Relaxed structures: CoPdSi2

In CoPdSi2, every Co atom was replaced by Ni, Ru or Pt. Each began in the structure of CoPdSi2, and the atoms and the lattice relaxed within its symmetry.

NiPdSi2 (P21), relaxed in r2SCAN (VASP):
{"group": "P2_1", "cell": {"a": 4.475, "b": 4.887, "c": 4.656, "beta": 92.48}, "sites": [["Ni", "2a", 0.126, 0.3371, 0.8185], ["Pd", "2a", 0.3867, 0.143, 0.3319], ["Si", "2a", 0.0951, 0.8656, 0.6887], ["Si", "2a", 0.3686, 0.6543, 0.1504]]}

RuPdSi2 (P21), relaxed in r2SCAN (VASP):
{"group": "P2_1", "cell": {"a": 4.73, "b": 4.727, "c": 4.744, "beta": 91.77}, "sites": [["Pd", "2a", 0.3558, 0.8519, 0.409], ["Ru", "2a", 0.1523, 0.1526, 0.8858], ["Si", "2a", 0.1479, 0.337, 0.3963], ["Si", "2a", 0.3408, 0.6585, 0.9232]]}

PtPdSi2 (started in P21), relaxed in PBEsol (VASP) (doubtful: it relaxed to a cell whose proportions differ from the given one's by over 8%):
{"group": "Pmn2_1", "cell": {"a": 3.549, "b": 5.551, "c": 5.978}, "sites": [["Pd", "2a", 0, 0.2471, 0.3087], ["Pt", "2a", 0, 0.7482, 0.1912], ["Si", "2a", 0, 0.0741, 0.9192], ["Si", "2a", 0, 0.5687, 0.5809]]}

PtPdSi2 (P21), held on the lattice of CoPdSi2, relaxed in r2SCAN (VASP):
{"group": "P2_1", "cell": {"a": 4.599, "b": 4.619, "c": 4.613, "beta": 92.05}, "sites": [["Pd", "2a", 0.3175, 0.8341, 0.4072], ["Pt", "2a", 0.1949, 0.1645, 0.8935], ["Si", "2a", 0.1646, 0.3462, 0.3896], ["Si", "2a", 0.3251, 0.6551, 0.9002]]}

PtPdSi2 (P21), held on the lattice of CoPdSi2, relaxed in PBEsol (VASP):
{"group": "P2_1", "cell": {"a": 4.591, "b": 4.612, "c": 4.604, "beta": 91.87}, "sites": [["Pd", "2a", 0.3169, 0.8361, 0.405], ["Pt", "2a", 0.1939, 0.1629, 0.8918], ["Si", "2a", 0.167, 0.3463, 0.3899], ["Si", "2a", 0.3256, 0.6547, 0.8996]]}
